Monoclinic MgHgS10 from first principles

This crystal was modelled from MgCdS10 (C2/m; itself made from CdCrO4 by substitution) by replacing Cd by Hg.

Method
The geometry is from PBE+D3(BJ) (VASP, 450 eV cutoff) under symmetry constraints. Single-point runs followed with the hybrid PBE0@PBE (GPAW) and GLLB-SC (GPAW).

Computing times, on virtual CPUs of a shared server
Method | k-points | One run
PBE+D3(BJ) (VASP) | 5×5×4 | not given
GLLB-SC (GPAW) | 5×5×4 | 3.1 min on 2 CPUs
PBE0@PBE (GPAW) | 3×3×2 | 2.7 min on 2 CPUs
One run is the wall time to compute the 12-atom cell from scratch, at fixed geometry with those k-points, plus any analysis of its bands, orbitals and charges, which differs between methods.

A machine-learned potential finds that this structure, once disturbed, distorts and gains at least 65 meV per atom. Spin-orbit coupling is left out of the properties listed below, though the crystal holds Hg. The formation energy's elemental references include the S8 molecule. In GLLB-SC, the valence edge lies off the points of symmetry and was only roughly located, which at times puts the hole mass 10% or more off.

Properties
Band gap (eV): PBE+D3(BJ) gives 0.17, PBE0@PBE gives 1.54, GLLB-SC gives 0.69
Formation energy (eV/atom): PBE+D3(BJ) gives −0.117
Volume per atom (Å³): PBE+D3(BJ) gives 21.98
Harmonic-mean electron mass (m_e): GLLB-SC gives 0.580
Harmonic-mean hole mass (m_e): GLLB-SC gives 0.71

The machine-learned potential PET-MAD-S 1.6+D3(BJ) has no result, as it relaxes the parent to another structure.

Structure
The crystal is monoclinic, C2/m (No. 12), with a = 8.919 Å, b = 7.986 Å, c = 7.794 Å, β = 108.1°. Its sites are Mg 2c (0, 0, 1/2); S 8j (0.377, 0.301, 0.210), 4i (0.717, 0, 0.126), 4i (0.261, 0, 0.444), 4i (0.582, 0, 0.308); Hg 2a (0, 0, 0). Mg has 6 S at 2.50 to 2.70 Å; Hg has 6 S at 2.74 to 2.98 Å.